Computed properties of La4TiAsTe2 (P2/m)

La4TiAsTe2 was modelled from La4GeAsTe2 (P2/m) by replacing Ge by Ti.

Method
r2SCAN: meta-GGA DFT (our DFT code), gave the structure
HSE06: hybrid DFT (our DFT code), at the r2SCAN geometry
PBEsol: plane-wave DFT (our DFT code), relaxed for itself

Computing times, on virtual CPUs of a shared AMD EPYC server
Method | k-points | One run
r2SCAN (our DFT code) | 5×8×5 | 2.6 min on 4 CPUs
PBEsol (our DFT code) | 5×8×5 | 2.7 min on 1 CPU
r2SCAN+rVV10 (our DFT code) | 5×8×5 | 2.8 min on 4 CPUs
mBEEF (VASP) | 5×8×5 | not given
HSE06 (our DFT code) | 4×7×4 | 6.2 min on 8 CPUs
One run is the wall time to compute the 8-atom cell from scratch, at fixed geometry with those k-points, plus any analysis of its bands, orbitals and charges, which differs between methods.

A machine-learned potential finds that this structure, once disturbed, distorts and gains at least 8 meV per atom. r2SCAN tends to overstate a metal's moments. HSE06 tends to make a metal's bands too wide and its moments too large, so a GGA is often nearer to measurement. The density of states is a broadened average over interpolated bands, and can be 20% or more from the value at the Fermi level itself. Bulk La4TiAsTe2 was computed with parallel spins. At its relaxed geometry under PBEsol, the lower of two antiparallel starts ends within 15 meV per magnetic atom, so the true order is left open. That test may not hold for r2SCAN, which finds much larger moments.

Structure
The crystal is monoclinic (P2/m). Its primitive cell in extended XYZ format, in Å:
8
Lattice="-2.3724 7.567 0 0 0 4.3461 8.0012 0.2206 0" pbc="T T T"
Ti 0 0 0
As -1.186 3.784 2.173
Te 4.001 0.11 2.173
Te 2.814 3.894 0
La 5.655 2.107 0
La -0.026 5.68 0
La 1.316 2.014 2.173
La 4.313 5.773 2.173

Properties
Method | Formation energy (eV/atom) | Spin moment per atom (μB) | Volume per atom (Å³) | Density of states at E_F (states/eV per atom)
r2SCAN | −1.118 | 0.70 | 33.18 | 0.55
HSE06 | n/a | 0.61 | n/a | 0.42
PBEsol | −0.870 | 0.38 | 31.08 | 0.97

It has no band gap in r2SCAN, and the states at the Fermi level are mainly La d. It has none in HSE06 either.

Stability
At 0 K, the machine-learned potential MACE-MPA-0 finds a vibration that is very soft or unstable.